Relaxed structures: GeSi7

The crystal structure of GeSi7 was changed from P1 to P-43m or Cm. The composition was held, and the atoms and the lattice relaxed within each structure's symmetry.

GeSi7 (Cm), started as P1, relaxed in PBEsol (GPAW):
{"group": "Cm", "cell": {"a": 12.82, "b": 3.872, "c": 6.692, "beta": 100.06}, "sites": [["Ge", "2a", 0.3751, 0.5, 0.6249], ["Si", "2a", 0.0618, 0.5, 0.1875], ["Si", "2a", 0.0656, 0, 0.6885], ["Si", "2a", 0.1245, 0, 0.3734], ["Si", "2a", 0.1254, 0.5, 0.8765], ["Si", "2a", 0.3108, 0, 0.4324], ["Si", "2a", 0.3119, 0.5, 0.942], ["Si", "2a", 0.3749, 0, 0.1249]]}
